Relaxed structures: SrCuGe3

In SrCuGe3, a fraction x of the Sr atoms was replaced by Ba. Every composition used one cell of 10 atoms with 2 of these sites, and the atoms and the lattice relaxed.

SrCuGe3 (Fmm2), relaxed in r2SCAN (our DFT code):
{"group": "Fmm2", "cell": {"a": 6.293, "b": 6.336, "c": 10.01}, "sites": [["Cu", "4a", 0, 0, 0.3559], ["Ge", "4a", 0, 0, 0.6003], ["Ge", "8b", 0.25, 0.25, 0.2458], ["Sr", "4a", 0, 0, 0.9973]]}

SrCuGe3 (Fmm2), relaxed in PBEsol (our DFT code):
{"group": "Fmm2", "cell": {"a": 6.247, "b": 6.286, "c": 9.93}, "sites": [["Cu", "4a", 0, 0, 0.3561], ["Ge", "4a", 0, 0, 0.599], ["Ge", "8b", 0.25, 0.25, 0.2461], ["Sr", "4a", 0, 0, 0.998]]}

SrCuGe3 (Fmm2), relaxed in BEEF-vdW (VASP):
{"group": "Fmm2", "cell": {"a": 6.395, "b": 6.432, "c": 10.213}, "sites": [["Cu", "4a", 0, 0, 0.3574], ["Ge", "4a", 0, 0, 0.6003], ["Ge", "8b", 0.25, 0.25, 0.2454], ["Sr", "4a", 0, 0, 0.9967]]}

SrCuGe3 (Fmm2), relaxed in LDA (GPAW):
{"group": "Fmm2", "cell": {"a": 6.191, "b": 6.229, "c": 9.821}, "sites": [["Cu", "4a", 0, 0, 0.3558], ["Ge", "4a", 0, 0, 0.5986], ["Ge", "8b", 0.25, 0.25, 0.2464], ["Sr", "4a", 0, 0, 0.9981]]}

SrCuGe3 (Fmm2), relaxed in HSE06 (our DFT code):
{"group": "Fmm2", "cell": {"a": 6.283, "b": 6.316, "c": 10.158}, "sites": [["Cu", "4a", 0, 0, 0.3588], ["Ge", "4a", 0, 0, 0.6012], ["Ge", "8b", 0.25, 0.25, 0.2446], ["Sr", "4a", 0, 0, 0.9959]]}

BaSrCu2Ge6 (Amm2), relaxed in PBEsol (our DFT code):
{"group": "Amm2", "cell": {"a": 6.312, "b": 6.346, "c": 9.985}, "sites": [["Ba", "2a", 0, 0, 0.0034], ["Cu", "2a", 0, 0, 0.6445], ["Cu", "2b", 0.5, 0, 0.1458], ["Ge", "2a", 0, 0, 0.3982], ["Ge", "2b", 0.5, 0, 0.9004], ["Ge", "8f", 0.2528, 0.2487, 0.7539], ["Sr", "2b", 0.5, 0, 0.5017]]}

BaSrCu2Ge6 (Amm2), relaxed in BEEF-vdW (VASP):
{"group": "Amm2", "cell": {"a": 6.462, "b": 6.496, "c": 10.284}, "sites": [["Ba", "2a", 0, 0, 0.0047], ["Cu", "2a", 0, 0, 0.6433], ["Cu", "2b", 0.5, 0, 0.1445], ["Ge", "2a", 0, 0, 0.3969], ["Ge", "2b", 0.5, 0, 0.8988], ["Ge", "8f", 0.2529, 0.2489, 0.7545], ["Sr", "2b", 0.5, 0, 0.5032]]}

BaSrCu2Ge6 (Amm2), relaxed in LDA (GPAW):
{"group": "Amm2", "cell": {"a": 6.259, "b": 6.293, "c": 9.894}, "sites": [["Ba", "2a", 0, 0, 0.0037], ["Cu", "2a", 0, 0, 0.6446], ["Cu", "2b", 0.5, 0, 0.1461], ["Ge", "2a", 0, 0, 0.3984], ["Ge", "2b", 0.5, 0, 0.901], ["Ge", "8f", 0.2531, 0.2485, 0.7536], ["Sr", "2b", 0.5, 0, 0.5015]]}

BaSrCu2Ge6 (Amm2), relaxed in HSE06 (our DFT code):
{"group": "Amm2", "cell": {"a": 6.351, "b": 6.374, "c": 10.235}, "sites": [["Ba", "2a", 0, 0, 0.0051], ["Cu", "2a", 0, 0, 0.6423], ["Cu", "2b", 0.5, 0, 0.1431], ["Ge", "2a", 0, 0, 0.396], ["Ge", "2b", 0.5, 0, 0.8982], ["Ge", "8f", 0.2529, 0.2488, 0.7553], ["Sr", "2b", 0.5, 0, 0.5037]]}

BaCuGe3 (Fmm2), relaxed in r2SCAN (our DFT code):
{"group": "Fmm2", "cell": {"a": 6.424, "b": 6.464, "c": 10.208}, "sites": [["Ba", "4a", 0, 0, 0.996], ["Cu", "4a", 0, 0, 0.3527], ["Ge", "4a", 0, 0, 0.6046], ["Ge", "8b", 0.25, 0.25, 0.2459]]}

BaCuGe3 (Fmm2), relaxed in PBEsol (our DFT code):
{"group": "Fmm2", "cell": {"a": 6.363, "b": 6.403, "c": 10.055}, "sites": [["Ba", "4a", 0, 0, 0.9969], ["Cu", "4a", 0, 0, 0.3536], ["Ge", "4a", 0, 0, 0.6024], ["Ge", "8b", 0.25, 0.25, 0.2462]]}

BaCuGe3 (Fmm2), relaxed in BEEF-vdW (VASP):
{"group": "Fmm2", "cell": {"a": 6.516, "b": 6.555, "c": 10.37}, "sites": [["Ba", "4a", 0, 0, 0.9956], ["Cu", "4a", 0, 0, 0.3546], ["Ge", "4a", 0, 0, 0.6041], ["Ge", "8b", 0.25, 0.25, 0.2455]]}

BaCuGe3 (Fmm2), relaxed in HSE06 (our DFT code):
{"group": "Fmm2", "cell": {"a": 6.4, "b": 6.433, "c": 10.33}, "sites": [["Ba", "4a", 0, 0, 0.9952], ["Cu", "4a", 0, 0, 0.3555], ["Ge", "4a", 0, 0, 0.6049], ["Ge", "8b", 0.25, 0.25, 0.2448]]}
